Relaxed structures: MgCdS2

One point defect at a time was put into MgCdS2: Cd-on-Mg antisite (site 2 of 2); S vacancy (next to 3 Cd and 1 Mg); Cd vacancy (site 2 of 2). The perfect cell has 32 atoms. Its lattice was held, and the atoms relaxed.

MgCdS2 (P3m1), relaxed in r2SCAN (VASP):
{"group": "P3m1", "cell": {"a": 4.093, "c": 13.241}, "sites": [["Cd", "1a", 0, 0, 0.7459], ["Cd", "1b", "1/3", "2/3", 0.0064], ["Mg", "1a", 0, 0, 0.2538], ["Mg", "1b", "1/3", "2/3", 0.4932], ["S", "1a", 0, 0, 0.4386], ["S", "1a", 0, 0, 0.9386], ["S", "1b", "1/3", "2/3", 0.1993], ["S", "1b", "1/3", "2/3", 0.6783]]}

A neutral Cd-on-Mg antisite (site 2 of 2) in MgCdS2 (P3m1), 32-atom cell, relaxed in r2SCAN (VASP):
{"group": "P3m1", "cell": {"a": 8.187, "c": 13.241}, "sites": [["Cd", "1a", 0, 0, 0.006], ["Cd", "1a", 0, 0, 0.494], ["Cd", "1c", "2/3", "1/3", 0.7455], ["Cd", "3d", 0.1681, 0.3362, 0.7475], ["Cd", "3d", 0.5005, 0.001, 0.0064], ["Mg", "1c", "2/3", "1/3", 0.2537], ["Mg", "3d", 0.167, 0.3339, 0.2519], ["Mg", "3d", 0.5004, 0.0007, 0.4934], ["S", "1a", 0, 0, 0.199], ["S", "1a", 0, 0, 0.6858], ["S", "1c", "2/3", "1/3", 0.4386], ["S", "1c", "2/3", "1/3", 0.9378], ["S", "3d", 0, 0.5, 0.6783], ["S", "3d", 0.167, 0.334, 0.9396], ["S", "3d", 0.1713, 0.3427, 0.4361], ["S", "3d", 0.5005, 0.001, 0.1986]]}

A neutral Cd-on-Mg antisite (site 2 of 2) in MgCdS2 (P3m1), 32-atom cell, relaxed in PBEsol (VASP):
{"group": "P3m1", "cell": {"a": 8.157, "c": 13.141}, "sites": [["Cd", "1a", 0, 0, 0.7463], ["Cd", "1b", "1/3", "2/3", 0.0049], ["Cd", "1b", "1/3", "2/3", 0.4942], ["Cd", "3d", 0.3325, 0.1662, 0.0056], ["Cd", "3d", 0.5012, 0.0024, 0.7477], ["Mg", "1a", 0, 0, 0.2527], ["Mg", "3d", 0.3325, 0.1662, 0.494], ["Mg", "3d", 0.5001, 0.0002, 0.2509], ["S", "1a", 0, 0, 0.4388], ["S", "1a", 0, 0, 0.9385], ["S", "1b", "1/3", "2/3", 0.1974], ["S", "1b", "1/3", "2/3", 0.6863], ["S", "3d", 0.3325, 0.1663, 0.1976], ["S", "3d", 0.3333, 0.1667, 0.6803], ["S", "3d", 0.5003, 0.0007, 0.9398], ["S", "3d", 0.5038, 0.0077, 0.4365]]}

A neutral S vacancy (next to 3 Cd and 1 Mg) in MgCdS2 (P3m1), 32-atom cell, relaxed in r2SCAN (VASP):
{"group": "P3m1", "cell": {"a": 8.187, "c": 13.241}, "sites": [["Cd", "1a", 0, 0, 0.0174], ["Cd", "1c", "2/3", "1/3", 0.74], ["Cd", "3d", 0.0005, 0.5003, 0.9999], ["Cd", "3d", 0.1341, 0.2682, 0.7418], ["Mg", "1a", 0, 0, 0.4279], ["Mg", "1c", "2/3", "1/3", 0.2558], ["Mg", "3d", 0.1739, 0.3478, 0.2545], ["Mg", "3d", 0.5015, 0.003, 0.5044], ["S", "1a", 0, 0, 0.2187], ["S", "1c", "2/3", "1/3", 0.442], ["S", "1c", "2/3", "1/3", 0.936], ["S", "3d", 0.0112, 0.5056, 0.6879], ["S", "3d", 0.1624, 0.3248, 0.9399], ["S", "3d", 0.1701, 0.3402, 0.4411], ["S", "3d", 0.501, 0.0021, 0.1966]]}

A neutral S vacancy (next to 3 Cd and 1 Mg) in MgCdS2 (P3m1), 32-atom cell, relaxed in PBEsol (VASP):
{"group": "P3m1", "cell": {"a": 8.157, "c": 13.141}, "sites": [["Cd", "1a", 0, 0, 0.0177], ["Cd", "1c", "2/3", "1/3", 0.7397], ["Cd", "3d", 0.0002, 0.5001, 0.9988], ["Cd", "3d", 0.1347, 0.2693, 0.7428], ["Mg", "1a", 0, 0, 0.4305], ["Mg", "1c", "2/3", "1/3", 0.2545], ["Mg", "3d", 0.1738, 0.3476, 0.2533], ["Mg", "3d", 0.5017, 0.0034, 0.5052], ["S", "1a", 0, 0, 0.2174], ["S", "1c", "2/3", "1/3", 0.4419], ["S", "1c", "2/3", "1/3", 0.9356], ["S", "3d", 0.0115, 0.5058, 0.6902], ["S", "3d", 0.1622, 0.3244, 0.9402], ["S", "3d", 0.1706, 0.3412, 0.4413], ["S", "3d", 0.5012, 0.0024, 0.1947]]}

A neutral Cd vacancy (site 2 of 2) in MgCdS2 (P3m1), 32-atom cell, relaxed in r2SCAN (VASP):
{"group": "P3m1", "cell": {"a": 8.187, "c": 13.241}, "sites": [["Cd", "1b", "1/3", "2/3", 0.0045], ["Cd", "3d", 0.3194, 0.1597, 0.0044], ["Cd", "3d", 0.503, 0.0061, 0.7451], ["Mg", "1a", 0, 0, 0.2542], ["Mg", "1b", "1/3", "2/3", 0.4937], ["Mg", "3d", 0.3324, 0.1662, 0.4966], ["Mg", "3d", 0.5002, 0.0003, 0.2536], ["S", "1a", 0, 0, 0.4389], ["S", "1a", 0, 0, 0.9244], ["S", "1b", "1/3", "2/3", 0.1982], ["S", "1b", "1/3", "2/3", 0.6808], ["S", "3d", 0.3252, 0.1626, 0.6824], ["S", "3d", 0.333, 0.1665, 0.1981], ["S", "3d", 0.5002, 0.0004, 0.4393], ["S", "3d", 0.5011, 0.0023, 0.9389]]}

A neutral Cd vacancy (site 2 of 2) in MgCdS2 (P3m1), 32-atom cell, relaxed in PBEsol (VASP):
{"group": "P3m1", "cell": {"a": 8.157, "c": 13.141}, "sites": [["Cd", "1b", "1/3", "2/3", 0.0033], ["Cd", "3d", 0.3187, 0.1594, 0.0028], ["Cd", "3d", 0.5036, 0.0072, 0.7449], ["Mg", "1a", 0, 0, 0.2533], ["Mg", "1b", "1/3", "2/3", 0.4944], ["Mg", "3d", 0.3323, 0.1662, 0.4984], ["Mg", "3d", 0.5002, 0.0005, 0.2525], ["S", "1a", 0, 0, 0.4394], ["S", "1a", 0, 0, 0.922], ["S", "1b", "1/3", "2/3", 0.1969], ["S", "1b", "1/3", "2/3", 0.6831], ["S", "3d", 0.3223, 0.1612, 0.6856], ["S", "3d", 0.3328, 0.1664, 0.1963], ["S", "3d", 0.5004, 0.0008, 0.4397], ["S", "3d", 0.5011, 0.0022, 0.9389]]}
